Trigonal Na3Ag2F5 from first principles

This crystal was built from Na3Li2F5 (R-3m; itself made from NaF by substitution) by replacing Li by Ag.

VASP relaxed the cell in PBEsol, with PBE PAW potentials (F, Na_pv, Ag), a 520 eV cutoff, Gaussian smearing of 0.02 eV. That geometry also served for MS2 (VASP) and all-electron PBE (FLEUR). A copy was also relaxed with the machine-learned potential SevenNet-l3i5.

Computing times, on virtual CPUs of a shared server
Method | k-points | One run
PBEsol (VASP) | 8×8×8 | not given
PBE (FLEUR) | 8×8×8 | 3.8 min on 4 CPUs
MS2 (VASP) | 8×8×8 | not given
SevenNet-l3i5 | n/a | under 1 s on 1 CPU
One run is the wall time to compute the 10-atom cell from scratch, at fixed geometry with those k-points, plus any analysis of its bands, orbitals and charges, which differs between methods.

A machine-learned potential finds that this structure, once disturbed, distorts and gains at least 27 meV per atom.

The crystal is trigonal, R-3m (No. 166, hexagonal axes), with a = 3.250 Å, c = 42.997 Å. Its sites are Ag 6c (0, 0, 0.0990); F 6c (0, 0, 0.3947), 6c (0, 0, 0.1968), 3a (0, 0, 0); Na 6c (0, 0, 0.3021), 3b (0, 0, 1/2). Na has 6 F at 2.28 to 2.31 Å; Ag has 6 F at 2.48 Å.

Band gap (eV): PBEsol gives 1.47, MS2 gives 1.70, PBE gives 1.62
Formation energy (eV/atom): PBEsol gives −1.975, SevenNet-l3i5 gives −2.068
Volume per atom (Å³): PBEsol gives 13.11, SevenNet-l3i5 gives 14.01
Bulk modulus (GPa): SevenNet-l3i5 gives 49
Harmonic-mean electron mass (m_e): PBEsol gives 0.644

In PBEsol the gap is indirect; the valence edge is mainly Ag d and F p.

At 0 K, SevenNet-l3i5 finds no imaginary vibration in a supercell of 40 atoms.